Relaxed structures: WSnSe4

In WSnSe4, every W atom was replaced by Ta or Re. Each began in the structure of WSnSe4, and the atoms and the lattice relaxed within its symmetry.

WSnSe4 (P-6m2), relaxed in PBE+D3(BJ) (VASP):
{"group": "P-6m2", "cell": {"a": 3.499, "c": 12.635}, "sites": [["Se", "2g", 0, 0, 0.3725], ["Se", "2h", "1/3", "2/3", 0.1421], ["Sn", "1a", 0, 0, 0], ["W", "1d", "1/3", "2/3", 0.5]]}

WSnSe4 (P-6m2), relaxed in LDA (SIESTA):
{"group": "P-6m2", "cell": {"a": 3.484, "c": 12.577}, "sites": [["Se", "2g", 0, 0, 0.3714], ["Se", "2h", "1/3", "2/3", 0.1441], ["Sn", "1a", 0, 0, 0], ["W", "1d", "1/3", "2/3", 0.5]]}

TaSnSe4 (P-6m2), relaxed in LDA (SIESTA):
{"group": "P-6m2", "cell": {"a": 3.571, "c": 12.141}, "sites": [["Se", "2g", 0, 0, 0.3672], ["Se", "2h", "1/3", "2/3", 0.1466], ["Sn", "1a", 0, 0, 0], ["Ta", "1d", "1/3", "2/3", 0.5]]}

ReSnSe4 (P-6m2), unstable to distortion according to a learned potential, relaxed in LDA (SIESTA):
{"group": "P-6m2", "cell": {"a": 3.558, "c": 12.019}, "sites": [["Re", "1d", "1/3", "2/3", 0.5], ["Se", "2g", 0, 0, 0.3731], ["Se", "2h", "1/3", "2/3", 0.148], ["Sn", "1a", 0, 0, 0]]}
